Relaxed structures: CdZn7SeTe7

One point defect at a time was put into CdZn7SeTe7: Te vacancy (site 1 of 7); Zn interstitial; H interstitial. The perfect cell has 32 atoms. Its lattice was held, and the atoms relaxed.

CdZn7SeTe7 (Pm), relaxed in r2SCAN:
{"group": "Pm", "cell": {"a": 7.485, "b": 4.32, "c": 14.369, "beta": 100.01}, "sites": [["Cd", "1b", 0.1199, 0.5, 0.8615], ["Se", "1b", 0.0573, 0.5, 0.6744], ["Te", "1a", 0.0628, 0, 0.1884], ["Te", "1a", 0.3239, 0, 0.9422], ["Te", "1a", 0.563, 0, 0.6879], ["Te", "1a", 0.8148, 0, 0.4391], ["Te", "1b", 0.3122, 0.5, 0.4393], ["Te", "1b", 0.5644, 0.5, 0.1913], ["Te", "1b", 0.8034, 0.5, 0.9396], ["Zn", "1a", 0.1261, 0, 0.3753], ["Zn", "1a", 0.3774, 0, 0.1286], ["Zn", "1a", 0.6246, 0, 0.8749], ["Zn", "1a", 0.8846, 0, 0.6258], ["Zn", "1b", 0.3649, 0.5, 0.627], ["Zn", "1b", 0.626, 0.5, 0.3782], ["Zn", "1b", 0.8748, 0.5, 0.1264]]}

CdZn7SeTe7 (Pm), relaxed in PBEsol:
{"group": "Pm", "cell": {"a": 7.425, "b": 4.287, "c": 14.25, "beta": 100.03}, "sites": [["Cd", "1b", 0.1199, 0.5, 0.8616], ["Se", "1b", 0.0572, 0.5, 0.6745], ["Te", "1a", 0.0627, 0, 0.1883], ["Te", "1a", 0.3237, 0, 0.9421], ["Te", "1a", 0.5629, 0, 0.6877], ["Te", "1a", 0.8149, 0, 0.4391], ["Te", "1b", 0.3122, 0.5, 0.4393], ["Te", "1b", 0.5644, 0.5, 0.1913], ["Te", "1b", 0.8036, 0.5, 0.9395], ["Zn", "1a", 0.1261, 0, 0.3753], ["Zn", "1a", 0.3773, 0, 0.1286], ["Zn", "1a", 0.6247, 0, 0.8747], ["Zn", "1a", 0.8846, 0, 0.6262], ["Zn", "1b", 0.3649, 0.5, 0.6272], ["Zn", "1b", 0.6261, 0.5, 0.3783], ["Zn", "1b", 0.8749, 0.5, 0.1263]]}

A neutral Te vacancy (site 1 of 7) in CdZn7SeTe7 (Pm), 32-atom cell, relaxed in r2SCAN:
31
Lattice="-7.4846 4.3203 0.0005 -7.4846 -4.3203 0.0005 4.9887 0 14.1498" pbc="T T T"
Zn -8.025 2.16 1.547
Zn -8.809 -2.16 1.771
Zn -4.861 -0.303 2.16
Zn -12.346 0.303 2.16
Te -7.464 -0.065 2.738
Te 0.02 0.065 2.737
Te -3.766 2.16 2.766
Zn -4.134 -2.16 4.411
Zn -7.639 0.012 5.429
Zn -0.155 -0.012 5.429
Zn -3.706 2.16 5.424
Te -6.32 -2.16 6.138
Te -2.679 -0.152 6.105
Te -10.164 0.152 6.106
Te -6.29 2.16 6.217
Zn -6.338 -2.16 8.819
Zn -9.968 0.033 8.781
Zn -2.483 -0.033 8.781
Zn -6.362 2.16 8.858
Se -1.273 2.16 9.533
Se -1.285 -2.16 9.569
Te -5.032 -0.001 9.749
Te 2.453 0.001 9.749
Cd -1.144 -2.16 12.22
Cd -1.068 2.16 12.235
Zn -4.991 -0.027 12.403
Zn 2.494 0.027 12.403
Te -3.722 2.16 13.219
Te -3.754 -2.16 13.292
Te 0.151 -0.056 13.552
Te -7.333 0.056 13.553

A neutral Te vacancy (site 1 of 7) in CdZn7SeTe7 (Pm), 32-atom cell, relaxed in PBEsol:
31
Lattice="-7.4251 4.2873 0.0015 -7.4251 -4.2873 0.0015 4.9472 0 14.0312" pbc="T T T"
Zn -7.919 2.144 1.524
Zn -8.765 -2.144 1.76
Zn -4.792 -0.401 2.179
Zn -12.217 0.401 2.181
Te -7.39 -0.083 2.708
Te 0.035 0.083 2.706
Te -3.776 2.144 2.709
Zn -4.077 -2.144 4.452
Zn -3.69 2.144 5.336
Zn -7.586 0.022 5.362
Zn -0.161 -0.022 5.36
Te -2.675 -0.158 6.04
Te -10.1 0.158 6.042
Te -6.286 -2.144 6.082
Te -6.241 2.144 6.156
Zn -6.289 -2.144 8.746
Zn -9.894 0.033 8.715
Zn -2.469 -0.033 8.714
Zn -6.315 2.144 8.78
Se -1.279 -2.144 9.488
Se -1.267 2.144 9.455
Te -4.997 0 9.664
Te 2.428 0 9.662
Cd -1.126 -2.144 12.123
Cd -1.057 2.144 12.151
Zn -4.959 -0.03 12.302
Zn 2.466 0.03 12.3
Te -3.694 2.144 13.096
Te -3.719 -2.144 13.176
Te 0.147 -0.06 13.461
Te -7.278 0.06 13.462

A neutral Zn interstitial in CdZn7SeTe7 (Pm), 32-atom cell, relaxed in r2SCAN:
33
Lattice="-7.4846 4.3203 0.0005 -7.4846 -4.3203 0.0005 4.9887 0 14.1498" pbc="T T T"
Zn -8.711 -2.098 1.782
Zn -4.912 0.055 1.831
Zn -8.711 2.209 1.782
Zn -12.444 0.055 1.932
Te -7.436 0.055 2.622
Te -3.693 -2.099 2.725
Te 0 0.055 2.668
Te -3.693 2.209 2.725
Zn -7.455 0.055 5.269
Zn -0.009 0.055 5.315
Zn -3.698 -2.075 5.365
Zn -3.698 2.185 5.365
Te -6.217 -2.107 6.148
Te -9.946 0.055 6.139
Te -6.217 2.217 6.148
Te -2.459 0.055 6.312
Zn -6.32 -2.111 8.783
Zn -9.849 0.055 8.754
Zn -6.32 2.222 8.783
Zn -2.382 0.055 9.01
Se -1.196 -2.207 9.459
Se -1.196 2.318 9.459
Te 2.522 0.055 9.649
Te -5.108 0.055 9.669
Zn -2.594 0.055 11.489
Cd -1.125 -2.141 12.128
Cd -1.125 2.252 12.128
Zn 2.538 0.055 12.282
Zn -5.089 0.055 12.357
Te -3.787 -2.117 13.283
Te -3.787 2.228 13.283
Te -7.42 0.055 13.423
Te 0.176 0.055 13.364

A neutral Zn interstitial in CdZn7SeTe7 (Pm), 32-atom cell, relaxed in PBEsol:
33
Lattice="-7.4251 4.2873 0.0015 -7.4251 -4.2873 0.0015 4.9472 0 14.0312" pbc="T T T"
Zn -8.645 -2.086 1.768
Zn -4.881 0.055 1.813
Zn -8.645 2.196 1.768
Zn -12.341 0.055 1.916
Te -7.384 0.055 2.6
Te 0.004 0.055 2.641
Te -3.667 -2.079 2.704
Te -3.667 2.189 2.704
Zn -7.407 0.055 5.224
Zn -3.681 -2.063 5.322
Zn 0.001 0.055 5.262
Zn -3.681 2.173 5.322
Te -6.178 -2.088 6.103
Te -9.876 0.055 6.096
Te -6.178 2.197 6.103
Te -2.438 0.055 6.237
Zn -6.29 -2.096 8.72
Zn -9.789 0.055 8.698
Zn -6.29 2.205 8.72
Zn -2.403 0.055 8.886
Se -1.214 -2.177 9.402
Se -1.214 2.287 9.402
Te -5.063 0.055 9.572
Te 2.487 0.055 9.564
Zn -2.482 0.055 11.372
Cd -1.124 -2.174 12.06
Cd -1.124 2.283 12.06
Zn -4.957 0.055 12.228
Zn 2.494 0.055 12.179
Te -3.749 -2.123 13.177
Te 0.14 0.055 13.243
Te -3.749 2.233 13.177
Te -7.281 0.055 13.315

A neutral H interstitial in CdZn7SeTe7 (Pm), 32-atom cell, relaxed in r2SCAN:
33
Lattice="-7.4846 4.3203 0.0005 -7.4846 -4.3203 0.0005 4.9887 0 14.1498" pbc="T T T"
Zn -8.786 -2.168 1.777
Zn -5.022 -0.055 1.812
Zn -8.729 2.156 1.764
Zn -12.48 0.057 1.905
Te -7.521 -0.023 2.645
Te -3.806 2.144 2.641
Te -0.03 0.014 2.659
Te -3.708 -2.143 2.751
Zn -7.526 -0.022 5.296
Zn -0.037 0.006 5.307
Zn -3.813 2.139 5.292
Zn -3.753 -2.171 5.38
Te -6.266 -2.165 6.2
Te -10.018 -0.045 6.179
Te -2.529 0.011 6.184
Te -6.301 2.148 6.182
Zn -9.976 -0.047 8.823
Zn -2.491 0.001 8.817
Zn -6.367 2.138 8.841
Zn -6.369 -2.176 8.853
Se -1.33 -2.188 9.425
Se -1.302 2.131 9.484
Te -5.044 -0.006 9.717
Te 2.436 -0.024 9.696
Cd -1.639 -2.284 11.997
Cd -1.125 1.788 12.074
Zn 2.433 -0.093 12.328
Zn -4.944 0.158 12.349
H -7.431 -1.484 13.057
Te -4.064 -2.157 13.287
Te 0.045 -0.408 13.338
Te -3.638 2.22 13.267
Te -7.333 0.39 13.427

A neutral H interstitial in CdZn7SeTe7 (Pm), 32-atom cell, relaxed in PBEsol:
33
Lattice="-7.4251 4.2873 0.0015 -7.4251 -4.2873 0.0015 4.9472 0 14.0312" pbc="T T T"
Zn -8.659 2.139 1.748
Zn -8.716 -2.152 1.759
Zn -4.983 -0.054 1.797
Zn -12.384 0.067 1.883
Te -7.463 -0.023 2.622
Te -0.032 0.014 2.634
Te -3.78 2.133 2.609
Te -3.676 -2.124 2.732
Zn -3.791 2.124 5.241
Zn -3.72 -2.156 5.345
Zn -7.468 -0.024 5.251
Zn -0.038 0.009 5.261
Te -6.216 -2.148 6.15
Te -9.94 -0.051 6.131
Te -2.511 0.018 6.132
Te -6.256 2.132 6.128
Zn -2.471 0.007 8.749
Zn -6.319 -2.161 8.781
Zn -9.897 -0.055 8.758
Zn -6.318 2.12 8.766
Se -1.325 -2.172 9.335
Se -1.288 2.113 9.427
Te -5.004 -0.006 9.627
Te 2.415 -0.027 9.606
Cd -1.67 -2.262 11.883
Cd -1.087 1.784 12.002
Zn 2.412 -0.101 12.214
Zn -4.907 0.171 12.237
H -7.319 -1.495 13.002
Te -4.067 -2.138 13.175
Te 0.042 -0.441 13.226
Te -3.597 2.206 13.155
Te -7.288 0.41 13.303
